Crystal record: ScNbSe4 (P2/m)

The starting structure is that of HfSe2 (P-3m1), with Hf replaced by equal parts of Sc and Nb in one ordered arrangement.

GPAW relaxed the cell in PBE+D3(BJ), with GPAW's PBE PAW data sets, plane waves to 450 eV, Gaussian smearing of 0.1 eV, D3(BJ) dispersion.

Computing times, on virtual CPUs of a shared server
Method | k-points | One run
PBE+D3(BJ) (GPAW) | 6×10×6 | 4.8 min on 6 CPUs
r2SCAN (GPAW) | 6×10×6 | 10 min on 8 CPUs
One run is the wall time to compute the 6-atom cell from scratch, at fixed geometry with those k-points, plus any analysis of its bands, orbitals and charges, which differs between methods.

The density of states is a broadened average over interpolated bands, and can be 20% or more from the value at the Fermi level itself.

The crystal is monoclinic (P2/m). Its primitive cell in fractional coordinates:
a, b, c = 5.888, 3.571, 6.32 Å; α, β, γ = 90°, 90.49°, 90°
Sc 0 0 0
Se 0.269 0.5 0.8217
Se 0.729 0 0.66
Se 0.271 0 0.34
Se 0.731 0.5 0.1783
Nb 0 0.5 0.5

At 0 K, local-orbital rev-vdW-DF2 in the program CP2K finds it unstable, with imaginary vibration at the zone centre (down to 65i cm⁻¹).

Property | PBE+D3(BJ)
Formation energy (eV/atom) | −1.099
Volume per atom (Å³) | 22.14
Density of states at E_F (states/eV per atom) | 0.21

It has no band gap in PBE+D3(BJ), and the states at the Fermi level are mainly Se p and Nb d.